Relaxed structures: WVO4

A uniaxial stress strained WVO4 along [100]. Positive strain is tensile. Indices refer to the conventional cell of the ordered crystal (Cmmm). On the tetragonal axes of the simpler crystal in which V and W aren't told apart, [100] is of the type <110>. The atoms and the rest of the lattice relaxed, so that the only stress is the imposed one.

WVO4 (Cmmm), spin-polarized, relaxed in PBEsol (VASP):
{"group": "Cmmm", "cell": {"a": 6.627, "b": 6.789, "c": 2.773}, "sites": [["O", "4h", 0.2076, 0, 0.5], ["O", "4i", 0, 0.2857, 0], ["V", "2a", 0, 0, 0], ["W", "2c", 0, 0.5, 0.5]]}

WVO4 (Cmmm), -1% uniaxial strain along [100], spin-polarized, relaxed in PBEsol (VASP):
{"group": "Cmmm", "cell": {"a": 6.561, "b": 6.784, "c": 2.791}, "sites": [["O", "4h", 0.2064, 0, 0.5], ["O", "4i", 0, 0.2865, 0], ["V", "2a", 0, 0, 0], ["W", "2c", 0, 0.5, 0.5]]}

WVO4 (Cmmm), -2% uniaxial strain along [100], spin-polarized, relaxed in PBEsol (VASP):
{"group": "Cmmm", "cell": {"a": 6.494, "b": 6.777, "c": 2.81}, "sites": [["O", "4h", 0.205, 0, 0.5], ["O", "4i", 0, 0.2873, 0], ["V", "2a", 0, 0, 0], ["W", "2c", 0, 0.5, 0.5]]}

WVO4 (Cmmm), -3% uniaxial strain along [100], spin-polarized, relaxed in PBEsol (VASP):
{"group": "Cmmm", "cell": {"a": 6.428, "b": 6.769, "c": 2.832}, "sites": [["O", "4h", 0.2035, 0, 0.5], ["O", "4i", 0, 0.2882, 0], ["V", "2a", 0, 0, 0], ["W", "2c", 0, 0.5, 0.5]]}

WVO4 (Cmmm), -3% uniaxial strain along [100], other dimensions held, spin-polarized, relaxed in PBEsol (VASP):
{"group": "Cmmm", "cell": {"a": 6.428, "b": 6.789, "c": 2.773}, "sites": [["O", "4h", 0.2043, 0, 0.5], ["O", "4i", 0, 0.2856, 0], ["V", "2a", 0, 0, 0], ["W", "2c", 0, 0.5, 0.5]]}
